Computed properties of Al2BN2As (P3m1)

This crystal was built from Al2BN2P (P3m1; itself made from AlN by substitution) by replacing P by As.

How was it computed?
VASP relaxed the cell in r2SCAN, with PBE PAW potentials (B, N, Al, As), a 520 eV cutoff, Gaussian smearing of 0.1 eV. A copy was also relaxed with PBEsol (GPAW) and the machine-learned potential MACE-MPA-0.

Computing times, on virtual CPUs of a shared AMD EPYC server
Method | k-points | One run
r2SCAN (VASP) | 12×12×2 | not given
r2SCAN (GPAW) | 12×12×2 | 3.5 min on 8 CPUs
PBEsol (GPAW) | 12×12×2 | 3.8 min on 4 CPUs
rSCAN (VASP) | 12×12×2 | not given
r2SCAN-L (VASP) | 12×12×2 | not given
HSE06 (VASP) | 12×12×2 | not given
HSEsol (VASP) | 12×12×2 | not given
MACE-MPA-0 | n/a | under 1 s on 1 CPU
One run is the wall time to compute the 12-atom cell from scratch, at fixed geometry with those k-points, plus any analysis of its bands, orbitals and charges, which differs between methods. HSE06 (VASP) takes its exact exchange from every second k-point along each axis. HSEsol (VASP) takes its exact exchange from every second k-point along each axis.

A machine-learned potential finds that this structure, once disturbed, distorts and gains at least 121 meV per atom. The density of states is a broadened average over interpolated bands, and can be 20% or more from the value at the Fermi level itself.

Where are the atoms?
The crystal is trigonal (P3m1). Its primitive cell in extended XYZ format, in Å:
12
Lattice="3.0461 0 0 -1.5231 2.638 0 0 0 18.4372" pbc="T T T"
B 0 0 8.569
B 0 0 16.514
N 0 0 4.579
N 1.523 0.879 2.063
N 0 0 18.032
N 1.523 0.879 16.011
Al 0 0 2.686
Al 1.523 0.879 5.204
Al 1.523 0.879 14.074
Al 1.523 0.879 0.168
As 0 0 10.604
As 1.523 0.879 7.694

What does the calculation predict?
Method | Formation energy (eV/atom) | Volume per atom (Å³) | Density of states within 0.4 eV of E_F (states/eV per atom)
r2SCAN | −0.759 | 12.35 | 0.09
PBEsol | −0.637 | 12.03 | 0.10
MACE-MPA-0 | −0.625 | 12.55 | n/a

It has no band gap in r2SCAN. It has none in HSE06 or HSEsol either. RPA@r2SCAN in the program VASP has no result, as it didn't converge within the allowed steps.

What is known of its stability?
At 0 K, MACE-MPA-0 finds it unstable against strain.